Relaxed structures: Cu2HfS2Se

Films of Cu2HfS2Se were cut with (001) or (100) faces. Each has the bulk's composition, and bare surfaces. Indices refer to the conventional cell of the ordered crystal (C2/m). The in-plane lattice was held at the bulk's, and all atoms relaxed.

Cu2HfS2Se (C2/m), relaxed in HSE06:
{"group": "C2/m", "cell": {"a": 18.781, "b": 3.799, "c": 6.877, "beta": 96.91}, "sites": [["Cu", "4i", 0.0414, 0, 0.1725], ["Cu", "4i", 0.2038, 0.5, 0.4497], ["Hf", "4i", 0.1451, 0.5, 0.0463], ["S", "4i", 0.0845, 0.5, 0.3357], ["S", "4i", 0.0855, 0, 0.8566], ["Se", "4i", 0.2458, 0, 0.2136]]}

Cu2HfS2Se (C2/m), relaxed in PBEsol:
{"group": "C2/m", "cell": {"a": 18.578, "b": 3.738, "c": 6.686, "beta": 97.73}, "sites": [["Cu", "4i", 0.0437, 0, 0.169], ["Cu", "4i", 0.2068, 0.5, 0.4378], ["Hf", "4i", 0.1432, 0.5, 0.038], ["S", "4i", 0.0812, 0, 0.8419], ["S", "4i", 0.0852, 0.5, 0.3414], ["Se", "4i", 0.2464, 0, 0.2133]]}

Cu2HfS2Se (C2/m), relaxed in r2SCAN:
{"group": "C2/m", "cell": {"a": 18.728, "b": 3.781, "c": 6.788, "beta": 97.67}, "sites": [["Cu", "4i", 0.0429, 0, 0.1709], ["Cu", "4i", 0.2061, 0.5, 0.4421], ["Hf", "4i", 0.1442, 0.5, 0.041], ["S", "4i", 0.0827, 0, 0.8494], ["S", "4i", 0.0854, 0.5, 0.3377], ["Se", "4i", 0.2465, 0, 0.2149]]}

The (001) surface of Cu2HfS2Se (C2/m), 13.3 Å film, relaxed in HSE06:
24
Lattice="9.5778 -0.0135 0 -0.7483 3.7249 0 0 0 25.445" pbc="T T F"
Cu 4.122 2.762 6.592
S 1.913 2.319 7.041
Se 5.326 1.067 7.846
Cu 1.595 0.318 8.134
S 8.096 3.562 8.311
Hf 3.202 2.578 9.094
Hf 7.502 1.504 9.593
S 2.598 0.519 10.34
Cu 0.293 0.056 10.479
Se 5.423 3.025 10.777
S 8.842 1.774 11.588
Cu 6.738 1.352 12.356
Cu 4.783 2.896 13.089
S 2.678 2.474 13.857
Se 6.097 1.223 14.668
Cu 2.398 0.481 14.966
S 0.093 0.018 15.105
Hf 4.018 2.744 15.852
Hf 8.318 1.67 16.351
S 3.424 0.687 17.134
Cu 1.095 0.219 17.311
Se 6.194 3.182 17.599
S 0.03 1.943 18.404
Cu 7.398 1.486 18.853

The (001) surface of Cu2HfS2Se (C2/m), 13.3 Å film, relaxed in PBEsol:
24
Lattice="9.4742 -0.0023 0 -0.736 3.6653 0 0 0 25.445" pbc="T T F"
Cu 3.988 2.704 6.803
S 1.814 2.269 7.176
Se 5.237 1.048 7.948
Cu 1.562 0.312 8.304
S 8.026 3.518 8.357
Hf 3.106 2.529 9.245
Hf 7.41 1.487 9.637
Cu 0.223 0.042 10.527
S 2.487 0.497 10.496
Se 5.336 2.978 10.831
S 8.731 1.752 11.665
Cu 6.605 1.326 12.297
Cu 4.795 2.868 13.148
S 2.67 2.443 13.78
Se 6.065 1.217 14.614
S 0.176 0.035 14.949
Cu 2.439 0.489 14.918
Hf 3.991 2.708 15.808
Hf 8.294 1.666 16.2
Cu 1.1 0.22 17.141
S 3.374 0.677 17.088
Se 6.164 3.146 17.497
S 0.113 1.928 18.269
Cu 7.412 1.491 18.642

The (001) surface of Cu2HfS2Se (C2/m), 13.3 Å film, relaxed in r2SCAN:
24
Lattice="9.555 -0.0094 0 -0.745 3.7082 0 0 0 25.445" pbc="T T F"
Cu 4.028 2.734 6.729
S 1.838 2.296 7.123
Se 5.285 1.058 7.872
Cu 1.567 0.312 8.232
S 8.078 3.55 8.34
Hf 3.146 2.559 9.184
Hf 7.46 1.496 9.605
S 2.529 0.506 10.424
Cu 0.242 0.047 10.51
Se 5.38 3.008 10.812
S 8.796 1.765 11.623
Cu 6.675 1.339 12.316
Cu 4.82 2.895 13.129
S 2.699 2.47 13.822
Se 6.114 1.226 14.633
Cu 2.442 0.489 14.935
S 0.155 0.03 15.021
Hf 4.035 2.738 15.84
Hf 8.348 1.675 16.261
S 3.417 0.685 17.105
Cu 1.118 0.223 17.213
Se 6.21 3.176 17.573
S 0.102 1.948 18.322
Cu 7.467 1.5 18.716

The (100) surface of Cu2HfS2Se (C2/m), 9.2 Å film, relaxed in HSE06:
12
Lattice="6.8765 0.0002 0 -0.0001 3.7993 0 0 0 20.5918" pbc="T T F"
Cu 1.015 3.795 6.679
S 2.056 1.896 7.197
S 5.651 3.795 7.197
Hf 6.717 1.896 8.343
Cu 2.52 1.896 9.443
Se 0.848 3.795 10.223
Se 4.741 1.896 10.369
Cu 3.069 3.795 11.149
Hf 5.748 3.795 12.248
S 6.815 1.896 13.395
S 3.533 3.795 13.395
Cu 4.574 1.896 13.913

The (100) surface of Cu2HfS2Se (C2/m), 9.2 Å film, relaxed in PBEsol:
12
Lattice="6.6865 0.0003 0 -0.0001 3.7385 0 0 0 20.5918" pbc="T T F"
Cu 1.056 3.735 6.775
S 5.499 3.735 7.129
S 2.115 1.865 7.258
Hf 6.524 1.866 8.328
Cu 2.382 1.865 9.51
Se 0.819 3.735 10.238
Se 4.616 1.865 10.354
Cu 3.053 3.735 11.082
Hf 5.597 3.735 12.264
S 3.32 3.735 13.334
S 6.622 1.865 13.463
Cu 4.379 1.865 13.817

The (100) surface of Cu2HfS2Se (C2/m), 9.2 Å film, relaxed in r2SCAN:
12
Lattice="6.7865 0.0002 0 -0.0001 3.7823 0 0 0 20.5918" pbc="T T F"
Cu 1.062 3.778 6.745
S 5.603 3.778 7.139
S 2.104 1.887 7.235
Hf 6.627 1.887 8.329
Cu 2.441 1.887 9.494
Se 0.842 3.778 10.24
Se 4.674 1.887 10.352
Cu 3.075 3.778 11.098
Hf 5.675 3.778 12.263
S 3.412 3.778 13.357
S 6.7 1.887 13.453
Cu 4.454 1.887 13.847
